Relaxed structures from a DFT study of Sn on Si's site in SiO2 (P3221)

They can include metastable forms and reference structures, such as a clean host or a free molecule. Learned potentials proposed many of the starting structures, and made any amorphous part.

A periodic cell (48 O, 23 Si and 1 Sn atoms, charge +2), relaxed in HSE06:
72
Lattice="-4.9196 -8.521 0 -9.8392 0 0 0 0 -10.8317" pbc="T T T"
Si -6.014 -1.996 -10.826
Si -10.86 -2.062 -10.686
O -6.756 -6.173 -10.315
O -11.829 -5.78 -10.317
O -4.513 -1.813 -10.3
O -9.463 -1.672 -9.848
O -9.275 -6.531 -9.704
O -4.285 -6.821 -9.479
O -2.082 -2.461 -9.548
O -6.93 -2.433 -9.543
Si -10.768 -6.33 -9.212
Si -5.926 -6.558 -9.018
Si -3.579 -2.175 -9.038
Si -8.374 -2.414 -8.917
O -11.345 -7.801 -8.802
O -6.377 -7.931 -8.332
O -8.913 -3.749 -8.273
O -4.114 -3.49 -8.279
O -3.602 -0.922 -8.027
Sn -13.016 -7.8 -7.911
O -10.878 -5.393 -7.896
O -5.821 -5.421 -7.922
O -8.218 -1.297 -7.5
Si -7.533 -8.436 -7.27
Si -5.022 -4.231 -7.191
Si -9.975 -4.274 -7.142
O -8.392 -7.213 -6.686
O -6.981 -0.954 -6.737
O -6.195 -3.328 -6.578
O -10.879 -3.061 -6.621
O -13.777 -7.281 -6.296
O -1.842 -0.63 -6.075
O -4.094 -4.734 -5.976
O -9.124 -4.858 -5.921
Si -6.357 -2.122 -5.559
Si -8.528 -6.257 -5.386
Si -1.375 -2.019 -5.427
Si -3.666 -6.084 -5.212
O -4.98 -1.691 -4.845
O -11.977 -5.988 -4.732
O -7.083 -6.045 -4.715
O -9.919 -1.652 -4.564
O -2.537 -2.631 -4.503
O -7.441 -2.371 -4.452
O -9.548 -6.862 -4.29
O -4.593 -6.525 -3.99
Si -3.894 -2.261 -3.727
Si -10.965 -6.548 -3.587
Si -8.777 -2.176 -3.582
Si -6.13 -6.526 -3.506
O -6.55 -7.98 -2.972
O -11.557 -7.927 -2.997
O -9.166 -3.61 -3
O -4.439 -3.61 -3.015
O -3.566 -1.19 -2.564
O -10.826 -5.491 -2.366
O -8.519 -1.135 -2.382
O -6.189 -5.46 -2.295
Si -9.845 -4.355 -1.761
Si -5.218 -4.293 -1.772
Si -2.539 -0.171 -1.847
Si -7.514 -0.026 -1.803
O -8.348 -7.585 -1.084
O -13.308 -7.39 -1.078
O -6.123 -3.182 -1.06
O -8.676 -4.978 -0.848
O -10.634 -3.318 -0.818
O -1.548 -0.834 -0.742
O -6.564 -0.646 -0.657
O -4.203 -4.906 -0.635
Si -8.253 -6.324 -0.11
Si -13.275 -6.175 -0.059

A periodic cell (48 O, 23 Si and 1 Sn atoms, charge +2), relaxed in DD-RSH-CAM:
72
Lattice="-4.9196 -8.521 0 -9.8392 0 0 0 0 -10.8317" pbc="T T T"
Si -8.439 -6.614 -10.814
Si -6.13 -1.906 -10.759
Si -10.947 -2.16 -10.733
O -11.855 -5.781 -10.358
O -7.035 -6.459 -10.032
O -4.785 -1.582 -9.975
O -2.353 -2.572 -9.833
O -9.568 -6.868 -9.724
O -7.206 -2.47 -9.702
O -9.732 -1.648 -9.706
O -4.357 -6.61 -9.625
Si -11 -6.472 -9.188
Si -5.86 -6.327 -9.047
Si -3.588 -1.986 -9.014
Si -8.557 -2.429 -8.937
O -11.851 -7.758 -8.76
O -9.039 -3.774 -8.316
O -3.013 -0.68 -8.28
O -5.782 -5.013 -8.212
O -5.79 -7.65 -8.016
Sn -13.523 -7.901 -7.901
O -10.89 -5.505 -7.923
O -4.09 -3.051 -7.942
O -8.256 -1.383 -7.564
Si -7.076 -8.446 -7.201
Si -9.973 -4.437 -7.179
Si -4.929 -4.14 -7.154
O -6.941 -1.298 -7.029
O -7.98 -7.384 -6.49
O -10.847 -3.341 -6.448
O -3.966 -5.091 -6.329
O -6.024 -3.528 -6.194
O -1.331 -0.836 -6.227
O -13.405 -7.575 -6.069
O -8.994 -5.07 -6.119
Si -6.537 -2.163 -5.592
Si -8.427 -6.334 -5.358
Si -1.427 -2.219 -5.405
Si -13.418 -6.204 -5.238
O -2.927 -2.455 -4.949
O -7.856 -2.289 -4.767
O -5.334 -1.552 -4.727
O -11.977 -5.917 -4.639
O -7.134 -5.948 -4.537
O -9.561 -6.892 -4.391
O -4.628 -6.392 -4.071
O -10.318 -2.082 -4.141
Si -4.05 -2.101 -3.874
Si -10.882 -6.454 -3.601
Si -8.851 -2.171 -3.526
Si -6.082 -6.381 -3.428
O -4.441 -3.431 -3.073
O -6.479 -7.799 -2.833
O -11.429 -7.736 -2.839
O -3.453 -1.067 -2.824
O -10.595 -5.287 -2.551
O -8.733 -3.479 -2.631
O -8.476 -0.903 -2.64
O -6.074 -5.297 -2.264
Si -2.477 -0.194 -1.913
Si -12.444 -8.434 -1.843
Si -5.105 -4.131 -1.8
Si -9.631 -4.376 -1.674
O -13.341 -7.311 -1.129
O -8.332 -7.835 -0.971
O -5.915 -3.049 -0.991
O -1.513 -1.031 -0.938
O -8.693 -5.274 -0.767
O -4.062 -4.788 -0.759
O -10.43 -3.428 -0.676
O -6.72 -0.64 -0.673
Si -13.281 -6.093 -0.133

A periodic cell (48 O, 23 Si and 1 Sn atoms), relaxed in DD-RSH-CAM:
72
Lattice="-4.9196 -8.521 0 -9.8392 0 0 0 0 -10.8317" pbc="T T T"
Si -13.453 -6.271 -10.823
Si -6.123 -2.008 -10.805
O -12.007 -5.973 -10.226
O -9.601 -1.938 -10.239
O -7.06 -5.997 -10.14
O -4.719 -1.736 -10.113
O -9.524 -6.657 -9.759
O -2.26 -2.505 -9.779
O -7.154 -2.505 -9.689
O -4.605 -6.698 -9.643
Si -10.971 -6.503 -9.134
Si -8.627 -2.421 -9.079
Si -6.036 -6.425 -8.987
Si -3.635 -2.196 -9.044
O -11.432 -7.937 -8.64
O -9.103 -3.813 -8.468
O -6.519 -7.769 -8.287
O -4.111 -3.513 -8.296
O -3.443 -1.039 -7.974
O -10.933 -5.499 -7.884
O -5.939 -5.274 -7.884
O -8.705 -1.381 -7.881
Si -9.982 -4.379 -7.258
Sn -12.529 -8.52 -7.221
Si -5.064 -4.14 -7.185
Si -2.512 0.001 -7.222
O -13.626 -7.136 -6.565
O -10.858 -3.245 -6.56
O -6.016 -3.02 -6.561
O -8.362 -7.479 -6.47
O -1.604 -0.752 -6.154
O -9.033 -5.007 -6.144
O -4.186 -4.706 -5.972
O -6.515 -0.583 -5.801
Si -10.957 -2.095 -5.455
Si -8.555 -6.325 -5.398
Si -3.708 -6.1 -5.364
Si -6.053 -2.018 -5.309
O -12.075 -6.018 -4.755
O -9.526 -1.823 -4.799
O -7.181 -6.017 -4.662
O -4.605 -1.866 -4.684
O -9.639 -6.787 -4.33
O -2.141 -2.526 -4.303
O -4.682 -6.585 -4.205
O -7.088 -2.548 -4.217
Si -11.043 -6.514 -3.638
Si -6.117 -6.426 -3.552
Si -3.542 -2.278 -3.583
Si -8.534 -2.25 -3.619
O -11.553 -7.832 -2.913
O -6.526 -7.812 -2.894
O -9.068 -3.579 -2.942
O -4.058 -3.594 -2.851
O -10.873 -5.389 -2.528
O -8.461 -1.086 -2.53
O -3.424 -1.1 -2.517
O -6.027 -5.287 -2.445
Si -9.964 -4.287 -1.839
Si -5.044 -4.234 -1.772
Si -7.548 0 -1.806
Si -2.523 0 -1.806
O -10.948 -3.233 -1.167
O -13.379 -7.433 -1.082
O -8.343 -7.419 -1.097
O -5.952 -3.13 -1.085
O -8.981 -4.928 -0.759
O -4.151 -4.941 -0.667
O -6.637 -0.69 -0.696
O -1.611 -0.71 -0.715
Si -11.037 -2.096 -0.059
Si -8.462 -6.243 -0.028

A periodic cell (48 O, 23 Si and 1 Sn atoms, charge -1, net moment 1 μB), relaxed in DD-RSH-CAM:
72
Lattice="-4.9196 -8.521 0 -9.8392 0 0 0 0 -10.8317" pbc="T T T"
Si -6.144 -1.958 -10.744
O -11.968 -6.027 -10.246
O -7.019 -6.007 -10.183
O -9.603 -1.903 -10.195
O -4.709 -1.703 -10.114
O -9.456 -6.664 -9.79
O -2.265 -2.509 -9.798
O -4.589 -6.682 -9.689
O -7.17 -2.466 -9.644
Si -10.917 -6.621 -9.171
Si -6.014 -6.438 -9.02
Si -8.631 -2.358 -9.004
Si -3.635 -2.185 -9.05
O -11.263 -8.099 -8.765
O -9.106 -3.791 -8.467
O -6.485 -7.788 -8.32
O -4.103 -3.51 -8.308
O -3.427 -1.023 -7.994
O -10.864 -5.584 -7.933
O -5.924 -5.29 -7.922
O -8.701 -1.353 -7.811
Sn -12.669 -8.257 -7.295
Si -9.975 -4.428 -7.29
Si -5.027 -4.187 -7.196
Si -2.472 -0.011 -7.236
O -10.891 -3.334 -6.574
O -8.268 -7.464 -6.461
O -5.969 -3.095 -6.535
O -9.009 -5.02 -6.163
O -1.625 -0.832 -6.18
O -4.113 -4.852 -6.074
O -13.99 -7.501 -5.967
O -6.566 -0.58 -5.981
Si -11.003 -2.176 -5.48
Si -8.514 -6.318 -5.395
Si -6.096 -1.951 -5.415
Si -3.775 -6.173 -5.227
O -12.076 -6.068 -4.77
O -9.611 -1.904 -4.769
O -4.658 -1.788 -4.731
O -7.162 -5.981 -4.618
O -2.236 -2.601 -4.363
O -9.612 -6.79 -4.342
O -7.107 -2.497 -4.29
O -4.637 -6.208 -3.89
Si -11.025 -6.517 -3.662
Si -8.535 -2.24 -3.653
Si -3.616 -2.254 -3.637
Si -6.143 -6.315 -3.44
O -11.51 -7.824 -2.898
O -6.463 -7.77 -2.88
O -9.003 -3.573 -2.927
O -4.194 -3.518 -2.855
O -10.845 -5.363 -2.573
O -8.462 -1.06 -2.576
O -3.383 -1.07 -2.589
O -6.203 -5.216 -2.289
Si -9.931 -4.281 -1.855
Si -12.466 -8.514 -1.828
Si -7.407 -8.519 -1.839
Si -5.099 -4.2 -1.729
O -10.903 -3.228 -1.162
O -13.385 -7.426 -1.117
O -8.318 -7.419 -1.142
O -5.965 -3.107 -0.992
O -8.959 -4.934 -0.78
O -4.113 -4.933 -0.712
O -6.657 -0.681 -0.706
O -1.603 -0.724 -0.735
Si -8.424 -6.246 -0.065
Si -13.418 -6.264 -0.023
Si -11.014 -2.094 -0.049

A periodic cell (48 O, 23 Si and 1 Sn atoms, charge -2), relaxed in DD-RSH-CAM:
72
Lattice="-4.9196 -8.521 0 -9.8392 0 0 0 0 -10.8317" pbc="T T T"
Si -10.981 -2.005 -10.781
O -11.983 -5.749 -10.338
O -4.709 -1.791 -10.163
O -7.052 -6.013 -10.143
O -9.616 -1.694 -10.052
O -9.545 -6.637 -9.871
O -4.585 -6.633 -9.69
O -7.186 -2.47 -9.748
O -2.247 -2.442 -9.715
Si -11.018 -6.463 -9.266
O -11.68 -7.825 -8.952
Si -5.997 -6.408 -9.005
Si -8.558 -2.212 -8.95
Si -3.654 -2.157 -9.037
O -9.104 -3.651 -8.462
O -6.491 -7.737 -8.282
O -4.133 -3.433 -8.224
O -10.854 -5.487 -7.991
O -3.489 -0.934 -8.041
O -5.926 -5.243 -7.915
O -8.4 -1.258 -7.746
Si -9.976 -4.339 -7.325
Si -7.433 -8.492 -7.242
Si -5.068 -4.141 -7.142
Sn -6.962 -0.018 -7.041
O -13.327 -7.194 -6.587
O -10.945 -3.298 -6.6
O -8.35 -7.446 -6.48
O -6.044 -3.085 -6.451
O -9.006 -4.97 -6.217
O -1.656 -0.798 -6.198
O -4.176 -4.77 -5.989
Si -11.032 -2.153 -5.484
Si -8.541 -6.269 -5.431
Si -3.624 -6.177 -5.428
Si -6.247 -2.301 -5.057
O -7.4 -1.209 -4.945
O -9.672 -1.974 -4.756
O -7.141 -6.047 -4.716
O -12.078 -5.891 -4.663
O -4.801 -1.795 -4.597
O -2.325 -2.541 -4.417
O -9.618 -6.658 -4.329
O -4.656 -6.656 -4.291
O -7.008 -3.201 -3.971
Si -8.364 -2.185 -3.792
Si -6.074 -6.488 -3.622
Si -11.01 -6.379 -3.595
Si -3.652 -2.255 -3.604
O -6.506 -7.88 -2.97
O -11.461 -7.71 -2.868
O -4.13 -3.585 -2.875
O -9.11 -3.389 -2.918
O -8.344 -1.066 -2.589
O -6.001 -5.406 -2.461
O -10.827 -5.265 -2.479
O -3.417 -1.112 -2.511
Si -12.395 -8.503 -1.849
Si -5.103 -4.267 -1.814
Si -9.883 -4.158 -1.822
Si -2.498 -0.005 -1.836
O -8.291 -7.377 -1.171
O -13.307 -7.443 -1.066
O -6.004 -3.195 -1.08
O -10.837 -3.181 -0.995
O -8.87 -4.875 -0.805
O -6.526 -0.698 -0.786
O -4.17 -4.949 -0.734
O -1.616 -0.675 -0.697
Si -8.436 -6.215 -0.08
Si -13.409 -6.235 -0.026
Si -6.135 -2.02 -0.01

A periodic cell (48 O, 23 Si and 1 Sn atoms, charge +1, net moment 1 μB), relaxed in DD-RSH-CAM:
72
Lattice="-4.9196 -8.521 0 -9.8392 0 0 0 0 -10.8317" pbc="T T T"
Si -13.42 -6.265 -10.811
Si -6.128 -2.003 -10.801
O -11.964 -5.967 -10.233
O -6.978 -6.048 -10.168
O -9.579 -1.941 -10.245
O -4.709 -1.746 -10.138
O -2.237 -2.496 -9.785
O -9.461 -6.635 -9.739
O -4.507 -6.751 -9.573
O -7.142 -2.47 -9.649
Si -10.912 -6.47 -9.147
Si -8.628 -2.449 -9.085
Si -3.62 -2.187 -9.068
Si -5.987 -6.46 -8.988
O -11.361 -7.927 -8.637
O -9.095 -3.83 -8.457
O -6.465 -7.799 -8.278
O -4.08 -3.51 -8.307
O -3.465 -1.016 -8.003
O -10.929 -5.502 -7.876
O -5.897 -5.293 -7.902
O -8.741 -1.417 -7.861
Sn -12.733 -8.384 -7.451
Si -7.443 -8.514 -7.237
Si -9.986 -4.376 -7.241
Si -5.017 -4.166 -7.215
O -10.868 -3.237 -6.568
O -5.992 -3.042 -6.591
O -8.366 -7.441 -6.52
O -13.707 -7.193 -6.426
O -9.041 -4.984 -6.116
O -1.675 -0.764 -6.137
O -4.153 -4.71 -5.986
O -6.536 -0.579 -5.956
Si -11.025 -2.109 -5.452
Si -8.548 -6.32 -5.406
Si -3.7 -6.075 -5.296
Si -6.042 -2.1 -5.335
O -9.629 -1.788 -4.752
O -12.053 -6.012 -4.742
O -7.169 -6.013 -4.671
O -4.652 -1.842 -4.677
O -9.631 -6.83 -4.354
O -2.216 -2.584 -4.324
O -7.192 -2.391 -4.323
O -4.666 -6.503 -4.122
Si -11.015 -6.525 -3.631
Si -3.582 -2.298 -3.564
Si -8.618 -2.206 -3.604
Si -6.136 -6.423 -3.53
O -11.562 -7.852 -2.94
O -6.536 -7.833 -2.923
O -9.033 -3.579 -2.945
O -4.143 -3.606 -2.85
O -10.806 -5.423 -2.509
O -8.49 -1.069 -2.505
O -3.436 -1.118 -2.511
O -6.095 -5.305 -2.396
Si -12.468 -8.511 -1.802
Si -9.914 -4.302 -1.829
Si -2.519 -0.016 -1.816
Si -5.094 -4.257 -1.736
O -10.915 -3.256 -1.165
O -13.363 -7.41 -1.079
O -8.331 -7.432 -1.101
O -5.997 -3.139 -1.069
O -8.915 -4.921 -0.747
O -6.641 -0.683 -0.691
O -1.589 -0.725 -0.739
O -4.191 -4.951 -0.62
Si -11.016 -2.104 -0.072
Si -8.405 -6.251 -0.035

A periodic cell (48 O and 24 Si atoms), relaxed in DD-RSH-CAM:
72
Lattice="-4.9196 -8.521 0 -9.8392 0 0 0 0 -10.8317" pbc="T T T"
Si -13.474 -6.35 -10.82
Si -10.974 -2.053 -10.824
O -4.656 -1.852 -10.162
O -7.142 -6.113 -10.134
O -12.071 -6.05 -10.135
O -9.573 -1.792 -10.126
O -9.615 -6.761 -9.737
O -4.678 -6.791 -9.699
O -7.119 -2.506 -9.707
O -2.186 -2.492 -9.712
Si -11.015 -6.493 -9.031
Si -6.084 -6.512 -9.011
Si -3.606 -2.252 -9.035
Si -8.527 -2.248 -9.016
O -11.501 -7.829 -8.323
O -9.017 -3.59 -8.32
O -4.057 -3.586 -8.3
O -6.542 -7.826 -8.245
O -5.962 -5.317 -7.965
O -3.509 -1.071 -7.972
O -10.875 -5.348 -7.934
O -8.396 -1.111 -7.911
Si -9.956 -4.261 -7.224
Si -5.023 -4.264 -7.228
Si -7.488 -0.007 -7.217
Si -2.608 -0.003 -7.214
O -13.341 -7.456 -6.506
O -8.475 -7.437 -6.54
O -10.875 -3.159 -6.54
O -5.932 -3.157 -6.538
O -9.061 -4.954 -6.104
O -4.147 -4.984 -6.112
O -6.552 -0.68 -6.118
O -1.748 -0.713 -6.076
Si -8.594 -6.31 -5.422
Si -3.666 -6.323 -5.401
Si -1.231 -2.056 -5.406
Si -6.112 -2.039 -5.422
O -12.114 -6.058 -4.678
O -7.184 -6.084 -4.723
O -9.696 -1.771 -4.662
O -4.755 -1.801 -4.638
O -7.223 -2.516 -4.386
O -9.649 -6.761 -4.319
O -4.728 -6.787 -4.314
O -2.297 -2.577 -4.344
Si -11.041 -6.515 -3.595
Si -6.135 -6.545 -3.618
Si -8.59 -2.26 -3.627
Si -3.668 -2.3 -3.589
O -11.502 -7.865 -2.896
O -6.616 -7.895 -2.929
O -9.054 -3.615 -2.932
O -4.157 -3.65 -2.908
O -10.892 -5.384 -2.484
O -6.008 -5.417 -2.499
O -3.484 -1.185 -2.465
O -8.401 -1.147 -2.504
Si -9.947 -4.3 -1.806
Si -5.069 -4.34 -1.801
Si -7.485 -0.059 -1.796
Si -2.579 -0.062 -1.797
O -13.329 -7.515 -1.065
O -8.428 -7.499 -1.097
O -10.847 -3.205 -1.085
O -5.981 -3.25 -1.088
O -9.003 -4.997 -0.727
O -4.136 -5.03 -0.715
O -6.543 -0.751 -0.716
O -1.623 -0.713 -0.7
Si -8.547 -6.341 -0.009
Si -6.076 -2.09 -0.002

A periodic cell (48 O, 23 Si and 1 Sn atoms, charge +2), relaxed in HSE06:
72
Lattice="-4.9196 -8.521 0 -9.8392 0 0 0 0 -10.8317" pbc="T T T"
Si -6.099 -1.901 -10.802
Si -10.969 -2.103 -10.731
O -11.775 -5.757 -10.35
O -6.946 -6.531 -10.145
O -4.713 -1.597 -10.044
O -2.293 -2.652 -9.759
O -9.692 -1.628 -9.751
O -9.477 -6.874 -9.666
O -7.153 -2.518 -9.728
O -4.29 -6.569 -9.568
Si -10.939 -6.483 -9.157
Si -5.849 -6.329 -9.058
Si -8.529 -2.448 -8.975
Si -3.567 -2.022 -8.999
O -11.78 -7.814 -8.773
O -9.034 -3.815 -8.364
O -5.908 -4.981 -8.237
O -3.021 -0.702 -8.233
O -5.772 -7.644 -7.995
Sn -13.456 -7.88 -7.856
O -4.131 -3.077 -7.925
O -10.891 -5.54 -7.845
O -8.233 -1.415 -7.575
Si -7.098 -8.395 -7.175
Si -9.988 -4.389 -7.17
Si -4.973 -4.193 -7.152
O -6.859 -1.412 -7.095
O -8.02 -7.248 -6.582
O -10.887 -3.218 -6.552
O -3.993 -5.28 -6.467
O -5.981 -3.608 -6.058
O -1.379 -0.711 -6.089
O -13.248 -7.699 -5.984
O -9.025 -4.927 -6.015
Si -6.549 -2.187 -5.576
Si -8.422 -6.257 -5.357
Si -1.475 -2.182 -5.398
Si -13.365 -6.256 -5.241
O -2.999 -2.472 -4.997
O -7.939 -2.226 -4.839
O -11.931 -5.816 -4.658
O -5.393 -1.541 -4.649
O -7.092 -5.907 -4.547
O -9.529 -6.909 -4.387
O -4.586 -6.432 -4.061
O -10.4 -2.148 -4.083
Si -4.092 -2.156 -3.855
Si -10.876 -6.472 -3.605
Si -8.885 -2.201 -3.537
Si -6.065 -6.436 -3.429
O -4.432 -3.564 -3.13
O -11.504 -7.796 -2.951
O -6.493 -7.902 -2.931
O -8.686 -3.58 -2.735
O -3.507 -1.158 -2.74
O -8.55 -0.962 -2.565
O -10.591 -5.382 -2.451
O -6.057 -5.417 -2.18
Si -12.476 -8.44 -1.852
Si -2.554 -0.158 -1.915
Si -5.109 -4.177 -1.799
Si -9.631 -4.347 -1.682
O -8.453 -7.643 -1.155
O -13.347 -7.264 -1.144
O -5.948 -3.013 -1.105
O -10.502 -3.27 -0.87
O -1.648 -0.864 -0.771
O -4.045 -4.72 -0.687
O -6.698 -0.588 -0.662
O -8.693 -5.085 -0.604
Si -13.23 -6.055 -0.112
Si -8.422 -6.539 -0.002

A periodic cell (48 O and 24 Si atoms), relaxed in HSE06:
72
Lattice="-4.9196 -8.521 0 -9.8392 0 0 0 0 -10.8317" pbc="T T T"
Si -8.535 -6.282 -10.825
Si -6.081 -2.041 -10.823
O -12.011 -6.054 -10.202
O -7.089 -6.036 -10.165
O -9.506 -1.779 -10.198
O -4.613 -1.81 -10.206
O -9.552 -6.775 -9.674
O -4.628 -6.798 -9.671
O -2.135 -2.465 -9.674
O -7.065 -2.519 -9.637
Si -11.007 -6.536 -9.035
Si -6.071 -6.519 -9.013
Si -8.528 -2.275 -9.015
Si -3.597 -2.262 -9.04
O -11.528 -7.912 -8.384
O -9.067 -3.648 -8.373
O -4.068 -3.648 -8.376
O -6.586 -7.876 -8.32
O -10.946 -5.408 -7.884
O -5.975 -5.373 -7.885
O -8.475 -1.151 -7.858
O -3.567 -1.121 -7.901
Si -7.561 -8.517 -7.216
Si -10.015 -4.272 -7.226
Si -5.023 -4.256 -7.231
Si -7.541 -0.007 -7.22
O -13.393 -7.385 -6.576
O -8.517 -7.394 -6.568
O -10.951 -3.132 -6.585
O -5.934 -3.091 -6.6
O -9.093 -4.894 -6.059
O -4.119 -4.888 -6.057
O -6.614 -0.628 -6.058
O -1.736 -0.645 -6.05
Si -13.459 -6.274 -5.409
Si -8.566 -6.271 -5.413
Si -6.099 -2.01 -5.419
Si -1.215 -2.027 -5.415
O -12.009 -6.047 -4.753
O -7.097 -6.035 -4.796
O -9.617 -1.774 -4.74
O -4.706 -1.716 -4.659
O -4.639 -6.766 -4.261
O -7.154 -2.566 -4.334
O -2.24 -2.545 -4.286
O -9.545 -6.757 -4.227
Si -11.007 -6.54 -3.59
Si -6.102 -6.537 -3.631
Si -8.572 -2.298 -3.629
Si -3.657 -2.278 -3.577
O -11.521 -7.926 -2.957
O -6.627 -7.922 -3.001
O -9.088 -3.677 -2.983
O -4.173 -3.666 -2.951
O -6.041 -5.432 -2.457
O -8.443 -1.193 -2.461
O -10.948 -5.431 -2.42
O -3.522 -1.188 -2.397
Si -9.995 -4.29 -1.801
Si -5.102 -4.303 -1.799
Si -7.529 -0.046 -1.804
Si -2.59 -0.021 -1.803
O -13.401 -7.443 -1.155
O -8.441 -7.412 -1.139
O -6.038 -3.175 -1.138
O -10.914 -3.141 -1.149
O -9.045 -4.908 -0.654
O -4.163 -4.94 -0.654
O -1.613 -0.622 -0.67
O -6.595 -0.664 -0.644
Si -13.467 -6.311 -0.007
Si -10.963 -2.004 -0.008

A periodic cell (48 O, 23 Si and 1 Sn atoms, charge -1, atomic moments summing to 0.8 μB), relaxed in r2SCAN:
72
Lattice="-4.9196 -8.521 0 -9.8392 0 0 0 0 -10.8317" pbc="T T T"
Si -13.435 -6.242 -10.79
Si -8.519 -6.237 -10.805
Si -6.097 -1.972 -10.775
O -9.479 -2.27 -10.609
O -11.951 -6.017 -10.214
O -4.627 -1.722 -10.156
O -7.08 -5.9 -10.145
O -2.159 -2.551 -9.755
O -9.501 -6.758 -9.646
O -4.618 -6.626 -9.607
O -7.102 -2.468 -9.608
Si -8.681 -2.385 -9.207
Si -10.997 -6.616 -9.03
Si -6.068 -6.374 -8.96
Si -3.577 -2.242 -9.042
O -11.51 -8.025 -8.532
O -9.051 -3.767 -8.432
O -9.156 -1.102 -8.392
O -6.576 -7.763 -8.335
O -4.117 -3.588 -8.343
O -3.412 -1.125 -7.899
O -10.941 -5.496 -7.846
O -6.038 -5.234 -7.806
Si -7.437 -8.51 -7.204
Si -9.992 -4.343 -7.248
Si -5.092 -4.095 -7.151
Sn -7.789 -0.266 -7.118
O -13.662 -7.093 -6.693
O -10.91 -3.182 -6.592
O -5.982 -2.881 -6.563
O -8.406 -7.43 -6.514
O -9.057 -4.929 -6.062
O -1.589 -0.659 -6.057
O -4.201 -4.661 -5.92
O -6.323 -0.344 -5.643
Si -8.533 -6.294 -5.387
Si -3.682 -6.125 -5.44
Si -10.921 -2.058 -5.432
Si -5.962 -1.855 -5.28
O -12.011 -6.025 -4.857
O -9.437 -1.838 -4.828
O -7.096 -5.995 -4.714
O -4.451 -1.833 -4.724
O -9.547 -6.815 -4.247
O -4.595 -6.637 -4.191
O -6.974 -2.498 -4.157
O -2.025 -2.539 -4.205
Si -11.044 -6.587 -3.694
Si -6.063 -6.468 -3.567
Si -8.476 -2.289 -3.6
Si -3.483 -2.313 -3.549
O -11.597 -7.906 -2.96
O -6.542 -7.88 -2.95
O -9.047 -3.66 -2.965
O -4.077 -3.662 -2.904
O -10.952 -5.463 -2.541
O -8.52 -1.143 -2.457
O -6.026 -5.363 -2.386
O -3.445 -1.169 -2.403
Si -10.055 -4.317 -1.878
Si -5.053 -4.24 -1.755
Si -7.591 -0.003 -1.788
Si -2.523 -0.005 -1.777
O -11.154 -3.243 -1.354
O -13.443 -7.398 -1.099
O -8.356 -7.397 -1.093
O -5.986 -3.102 -1.102
O -9.14 -4.935 -0.694
O -1.561 -0.674 -0.663
O -6.628 -0.627 -0.651
O -4.103 -4.86 -0.614
Si -11.03 -2.161 -0.159
